Relaxed structures: AgInSe2

In AgInSe2, one Ag atom in 7 was replaced by Si or Sc. All runs used one cell of 28 atoms, in which the atoms and the lattice relaxed.

Si substituting for Ag in AgInSe2 (R-3m), 1 in 7, relaxed in PBEsol:
{"group": "R3", "cell": {"a": 10.437, "c": 19.248}, "sites": [["Ag", "9b", 0.0464, 0.8094, 0.6662], ["Ag", "9b", 0.1427, 0.4296, 0.0006], ["In", "3a", 0, 0, 0.5001], ["In", "9b", 0.051, 0.8129, 0.1662], ["In", "9b", 0.1462, 0.4286, 0.5005], ["Se", "3a", 0, 0, 0.2519], ["Se", "3a", 0, 0, 0.7482], ["Se", "9b", 0.0471, 0.8178, 0.9217], ["Se", "9b", 0.0494, 0.8093, 0.4167], ["Se", "9b", 0.1426, 0.4265, 0.25], ["Se", "9b", 0.1511, 0.4374, 0.745], ["Si", "3a", 0, 0, 0]]}

Sc substituting for Ag in AgInSe2 (R-3m), 1 in 7, relaxed in PBEsol:
{"group": "R-3", "cell": {"a": 10.455, "c": 19.438}, "sites": [["Ag", "18f", 0.0446, 0.8074, 0.6658], ["In", "3b", 0, 0, 0.5], ["In", "18f", 0.0554, 0.8166, 0.1665], ["Sc", "3a", 0, 0, 0], ["Se", "6c", 0, 0, 0.2513], ["Se", "18f", 0.046, 0.8078, 0.4166], ["Se", "18f", 0.0522, 0.8172, 0.9192]]}

Sc substituting for Ag in AgInSe2 (R-3m), 1 in 7, relaxed in r2SCAN:
{"group": "R-3", "cell": {"a": 10.554, "c": 19.77}, "sites": [["Ag", "18f", 0.0435, 0.2352, 0.6659], ["In", "3b", 0, 0, 0.5], ["In", "18f", 0.0557, 0.2384, 0.1658], ["Sc", "3a", 0, 0, 0], ["Se", "6c", 0, 0, 0.2484], ["Se", "18f", 0.0468, 0.2387, 0.4193], ["Se", "18f", 0.0517, 0.2329, 0.918]]}

Sc substituting for Ag in AgInSe2 (R-3m), 1 in 7, relaxed in HSE06:
{"group": "R-3", "cell": {"a": 10.547, "c": 19.853}, "sites": [["Ag", "18f", 0.0422, 0.8077, 0.6658], ["In", "3b", 0, 0, 0.5], ["In", "18f", 0.057, 0.8191, 0.1649], ["Sc", "3a", 0, 0, 0], ["Se", "6c", 0, 0, 0.2469], ["Se", "18f", 0.0471, 0.8081, 0.4208], ["Se", "18f", 0.0525, 0.82, 0.9179]]}

Sc substituting for Ag in AgInSe2 (R-3m), 1 in 7, relaxed in HISS:
{"group": "R-3", "cell": {"a": 10.509, "c": 19.859}, "sites": [["Ag", "18f", 0.0412, 0.2334, 0.6659], ["In", "3b", 0, 0, 0.5], ["In", "18f", 0.0578, 0.2378, 0.1645], ["Sc", "3a", 0, 0, 0], ["Se", "6c", 0, 0, 0.2453], ["Se", "18f", 0.0478, 0.2394, 0.4221], ["Se", "18f", 0.053, 0.2324, 0.9173]]}
